Relaxed structures: ZnO

In ZnO, every Zn atom was replaced by Mg, Cd or Hg. Each began in the structure of ZnO, and the atoms and the lattice relaxed within its symmetry.

ZnO (P63mc), relaxed in LDA+U (VASP):
{"group": "P6_3mc", "cell": {"a": 3.072, "c": 25.038}, "sites": [["O", "2a", 0, 0, 0.0751], ["O", "2a", 0, 0, 0.275], ["O", "2b", "1/3", "2/3", 0.175], ["O", "2b", "1/3", "2/3", 0.4751], ["O", "2b", "1/3", "2/3", 0.8751], ["Zn", "2a", 0, 0, 0.1998], ["Zn", "2a", 0, 0, 0.5], ["Zn", "2b", "1/3", "2/3", 0.1], ["Zn", "2b", "1/3", "2/3", 0.3999], ["Zn", "2b", "1/3", "2/3", 0.7999]]}

MgO (P63mc), relaxed in LDA+U (VASP):
{"group": "P6_3mc", "cell": {"a": 3.207, "c": 25.983}, "sites": [["Mg", "2a", 0, 0, 0.0001], ["Mg", "2a", 0, 0, 0.1993], ["Mg", "2b", "1/3", "2/3", 0.1001], ["Mg", "2b", "1/3", "2/3", 0.3998], ["Mg", "2b", "1/3", "2/3", 0.7995], ["O", "2a", 0, 0, 0.0757], ["O", "2a", 0, 0, 0.2748], ["O", "2b", "1/3", "2/3", 0.1751], ["O", "2b", "1/3", "2/3", 0.4754], ["O", "2b", "1/3", "2/3", 0.8751]]}

MgO (P63mc), relaxed in r2SCAN+SOC (our DFT code):
{"group": "P6_3mc", "cell": {"a": 3.234, "c": 26.224}, "sites": [["Mg", "2a", 0, 0, 0.0001], ["Mg", "2a", 0, 0, 0.1993], ["Mg", "2b", "1/3", "2/3", 0.1002], ["Mg", "2b", "1/3", "2/3", 0.3998], ["Mg", "2b", "1/3", "2/3", 0.7996], ["O", "2a", 0, 0, 0.0757], ["O", "2a", 0, 0, 0.2748], ["O", "2b", "1/3", "2/3", 0.1751], ["O", "2b", "1/3", "2/3", 0.4754], ["O", "2b", "1/3", "2/3", 0.8751]]}

CdO (P63mc), relaxed in r2SCAN (our DFT code):
{"group": "P6_3mc", "cell": {"a": 3.594, "c": 29.153}, "sites": [["Cd", "2a", 0, 0, 0.1996], ["Cd", "2a", 0, 0, 0.5], ["Cd", "2b", "1/3", "2/3", 0.0999], ["Cd", "2b", "1/3", "2/3", 0.3998], ["Cd", "2b", "1/3", "2/3", 0.7997], ["O", "2a", 0, 0, 0.0754], ["O", "2a", 0, 0, 0.2751], ["O", "2b", "1/3", "2/3", 0.1751], ["O", "2b", "1/3", "2/3", 0.4753], ["O", "2b", "1/3", "2/3", 0.8752]]}

CdO (P63mc), relaxed in PBEsol (our DFT code):
{"group": "P6_3mc", "cell": {"a": 3.579, "c": 29.055}, "sites": [["Cd", "2a", 0, 0, 0.1996], ["Cd", "2a", 0, 0, 0.5], ["Cd", "2b", "1/3", "2/3", 0.0999], ["Cd", "2b", "1/3", "2/3", 0.3999], ["Cd", "2b", "1/3", "2/3", 0.7997], ["O", "2a", 0, 0, 0.0754], ["O", "2a", 0, 0, 0.275], ["O", "2b", "1/3", "2/3", 0.1751], ["O", "2b", "1/3", "2/3", 0.4753], ["O", "2b", "1/3", "2/3", 0.8752]]}

CdO (P63mc), relaxed in LDA+U (VASP):
{"group": "P6_3mc", "cell": {"a": 3.553, "c": 28.836}, "sites": [["Cd", "2a", 0, 0, 0.1996], ["Cd", "2a", 0, 0, 0.4999], ["Cd", "2b", "1/3", "2/3", 0.0999], ["Cd", "2b", "1/3", "2/3", 0.3998], ["Cd", "2b", "1/3", "2/3", 0.7997], ["O", "2a", 0, 0, 0.0754], ["O", "2a", 0, 0, 0.2751], ["O", "2b", "1/3", "2/3", 0.1751], ["O", "2b", "1/3", "2/3", 0.4753], ["O", "2b", "1/3", "2/3", 0.8752]]}

CdO (P63mc), relaxed in r2SCAN+SOC (our DFT code):
{"group": "P6_3mc", "cell": {"a": 3.594, "c": 29.149}, "sites": [["Cd", "2a", 0, 0, 0.1996], ["Cd", "2a", 0, 0, 0.5], ["Cd", "2b", "1/3", "2/3", 0.0999], ["Cd", "2b", "1/3", "2/3", 0.3998], ["Cd", "2b", "1/3", "2/3", 0.7997], ["O", "2a", 0, 0, 0.0754], ["O", "2a", 0, 0, 0.2751], ["O", "2b", "1/3", "2/3", 0.1751], ["O", "2b", "1/3", "2/3", 0.4753], ["O", "2b", "1/3", "2/3", 0.8752]]}

HgO (P63mc), relaxed in r2SCAN (our DFT code) (doubtful: two programs disagree under PBEsol):
{"group": "P6_3mc", "cell": {"a": 3.772, "c": 28.289}, "sites": [["Hg", "2a", 0, 0, 0.1951], ["Hg", "2a", 0, 0, 0.4952], ["Hg", "2b", "1/3", "2/3", 0.0949], ["Hg", "2b", "1/3", "2/3", 0.3953], ["Hg", "2b", "1/3", "2/3", 0.7952], ["O", "2a", 0, 0, 0.0804], ["O", "2a", 0, 0, 0.2798], ["O", "2b", "1/3", "2/3", 0.179], ["O", "2b", "1/3", "2/3", 0.4801], ["O", "2b", "1/3", "2/3", 0.8799]]}

HgO (P63mc), relaxed in PBEsol (our DFT code) (doubtful: two programs disagree under PBEsol):
{"group": "P6_3mc", "cell": {"a": 3.744, "c": 28.509}, "sites": [["Hg", "2a", 0, 0, 0.1961], ["Hg", "2a", 0, 0, 0.4963], ["Hg", "2b", "1/3", "2/3", 0.096], ["Hg", "2b", "1/3", "2/3", 0.3963], ["Hg", "2b", "1/3", "2/3", 0.7962], ["O", "2a", 0, 0, 0.0794], ["O", "2a", 0, 0, 0.2787], ["O", "2b", "1/3", "2/3", 0.1781], ["O", "2b", "1/3", "2/3", 0.4791], ["O", "2b", "1/3", "2/3", 0.8789]]}

HgO (P63mc), relaxed in LDA+U (VASP):
{"group": "P6_3mc", "cell": {"a": 3.735, "c": 27.828}, "sites": [["Hg", "2a", 0, 0, 0.1953], ["Hg", "2a", 0, 0, 0.4955], ["Hg", "2b", "1/3", "2/3", 0.0948], ["Hg", "2b", "1/3", "2/3", 0.3955], ["Hg", "2b", "1/3", "2/3", 0.7954], ["O", "2a", 0, 0, 0.0804], ["O", "2a", 0, 0, 0.2796], ["O", "2b", "1/3", "2/3", 0.1786], ["O", "2b", "1/3", "2/3", 0.4801], ["O", "2b", "1/3", "2/3", 0.8798]]}

HgO (P63mc), relaxed in r2SCAN+SOC (our DFT code):
{"group": "P6_3mc", "cell": {"a": 3.765, "c": 28.121}, "sites": [["Hg", "2a", 0, 0, 0.1948], ["Hg", "2a", 0, 0, 0.4947], ["Hg", "2b", "1/3", "2/3", 0.0944], ["Hg", "2b", "1/3", "2/3", 0.3947], ["Hg", "2b", "1/3", "2/3", 0.7948], ["O", "2a", 0, 0, 0.0807], ["O", "2a", 0, 0, 0.2805], ["O", "2b", "1/3", "2/3", 0.1793], ["O", "2b", "1/3", "2/3", 0.4805], ["O", "2b", "1/3", "2/3", 0.8805]]}

MgO (P63mc), held on the lattice of ZnO, relaxed in r2SCAN (our DFT code):
{"group": "P6_3mc", "cell": {"a": 3.222, "c": 26.247}, "sites": [["Mg", "2a", 0, 0, 0.0002], ["Mg", "2a", 0, 0, 0.1994], ["Mg", "2b", "1/3", "2/3", 0.1002], ["Mg", "2b", "1/3", "2/3", 0.3999], ["Mg", "2b", "1/3", "2/3", 0.7997], ["O", "2a", 0, 0, 0.0755], ["O", "2a", 0, 0, 0.2747], ["O", "2b", "1/3", "2/3", 0.175], ["O", "2b", "1/3", "2/3", 0.4753], ["O", "2b", "1/3", "2/3", 0.875]]}

MgO (P63mc), held on the lattice of ZnO, relaxed in LDA+U (VASP):
{"group": "P6_3mc", "cell": {"a": 3.073, "c": 25.045}, "sites": [["Mg", "2a", 0, 0, 0.0002], ["Mg", "2a", 0, 0, 0.1994], ["Mg", "2b", "1/3", "2/3", 0.1002], ["Mg", "2b", "1/3", "2/3", 0.4], ["Mg", "2b", "1/3", "2/3", 0.7997], ["O", "2a", 0, 0, 0.0755], ["O", "2a", 0, 0, 0.2747], ["O", "2b", "1/3", "2/3", 0.1751], ["O", "2b", "1/3", "2/3", 0.4752], ["O", "2b", "1/3", "2/3", 0.875]]}

MgO (P63mc), held on the lattice of ZnO, relaxed in r2SCAN+SOC (our DFT code):
{"group": "P6_3mc", "cell": {"a": 3.222, "c": 26.246}, "sites": [["Mg", "2a", 0, 0, 0.0002], ["Mg", "2a", 0, 0, 0.1994], ["Mg", "2b", "1/3", "2/3", 0.1002], ["Mg", "2b", "1/3", "2/3", 0.3999], ["Mg", "2b", "1/3", "2/3", 0.7997], ["O", "2a", 0, 0, 0.0755], ["O", "2a", 0, 0, 0.2747], ["O", "2b", "1/3", "2/3", 0.175], ["O", "2b", "1/3", "2/3", 0.4753], ["O", "2b", "1/3", "2/3", 0.875]]}
